Relaxed structures: CaIn2TiO6

Hydrostatic pressure was applied to CaIn2TiO6. The atoms and the lattice relaxed at each pressure.

CaIn2TiO6 (R3), relaxed in LDA+U (SIESTA):
{"group": "R3", "cell": {"a": 5.429, "c": 14.356}, "sites": [["Ca", "3a", 0, 0, 0.9992], ["In", "3a", 0, 0, 0.2767], ["In", "3a", 0, 0, 0.7806], ["O", "9b", 0.001, 0.3636, 0.2172], ["O", "9b", 0.0128, 0.7318, 0.3932], ["Ti", "3a", 0, 0, 0.4884]]}

CaIn2TiO6 (R3), at 3 GPa, relaxed in r2SCAN (our DFT code):
{"group": "R3", "cell": {"a": 5.424, "c": 14.4}, "sites": [["Ca", "3a", 0, 0, 0.9996], ["In", "3a", 0, 0, 0.2177], ["In", "3a", 0, 0, 0.721], ["O", "9b", 0.0284, 0.3372, 0.1173], ["O", "9b", 0.0671, 0.6851, 0.2741], ["Ti", "3a", 0, 0, 0.5111]]}

CaIn2TiO6 (R3), at 3 GPa, relaxed in PBEsol (our DFT code):
{"group": "R3", "cell": {"a": 5.415, "c": 14.353}, "sites": [["Ca", "3a", 0, 0, 0.9998], ["In", "3a", 0, 0, 0.2786], ["In", "3a", 0, 0, 0.7812], ["O", "9b", 0.0037, 0.3632, 0.2164], ["O", "9b", 0.0155, 0.7324, 0.3927], ["Ti", "3a", 0, 0, 0.4895]]}

CaIn2TiO6 (R3), at 6 GPa, relaxed in r2SCAN (our DFT code):
{"group": "R3", "cell": {"a": 5.401, "c": 14.279}, "sites": [["Ca", "3a", 0, 0, 0.0005], ["In", "3a", 0, 0, 0.2784], ["In", "3a", 0, 0, 0.7819], ["O", "9b", 0.0031, 0.3619, 0.2164], ["O", "9b", 0.0177, 0.7332, 0.3924], ["Ti", "3a", 0, 0, 0.4891]]}

CaIn2TiO6 (R3), at 6 GPa, relaxed in PBEsol (our DFT code):
{"group": "R3", "cell": {"a": 5.392, "c": 14.224}, "sites": [["Ca", "3a", 0, 0, 0], ["In", "3a", 0, 0, 0.2193], ["In", "3a", 0, 0, 0.722], ["O", "9b", 0.03, 0.3361, 0.1166], ["O", "9b", 0.0653, 0.6814, 0.2741], ["Ti", "3a", 0, 0, 0.5103]]}

CaIn2TiO6 (R3), at 9 GPa, relaxed in r2SCAN (our DFT code):
{"group": "R3", "cell": {"a": 5.381, "c": 14.163}, "sites": [["Ca", "3a", 0, 0, 0.0007], ["In", "3a", 0, 0, 0.2779], ["In", "3a", 0, 0, 0.7815], ["O", "9b", 0.0023, 0.3621, 0.2167], ["O", "9b", 0.0171, 0.7328, 0.3923], ["Ti", "3a", 0, 0, 0.4893]]}

CaIn2TiO6 (R3), at 9 GPa, relaxed in PBEsol (our DFT code):
{"group": "R3", "cell": {"a": 5.372, "c": 14.099}, "sites": [["Ca", "3a", 0, 0, 0.0002], ["In", "3a", 0, 0, 0.2773], ["In", "3a", 0, 0, 0.7802], ["O", "9b", 0.0019, 0.3636, 0.2171], ["O", "9b", 0.0142, 0.7316, 0.3925], ["Ti", "3a", 0, 0, 0.49]]}

CaIn2TiO6 (R3), at 9 GPa, relaxed in LDA+U (SIESTA):
{"group": "R3", "cell": {"a": 5.368, "c": 13.965}, "sites": [["Ca", "3a", 0, 0, 0.9999], ["In", "3a", 0, 0, 0.2212], ["In", "3a", 0, 0, 0.7254], ["O", "9b", 0.0011, 0.3657, 0.7817], ["O", "9b", 0.064, 0.6777, 0.2739], ["Ti", "3a", 0, 0, 0.5105]]}
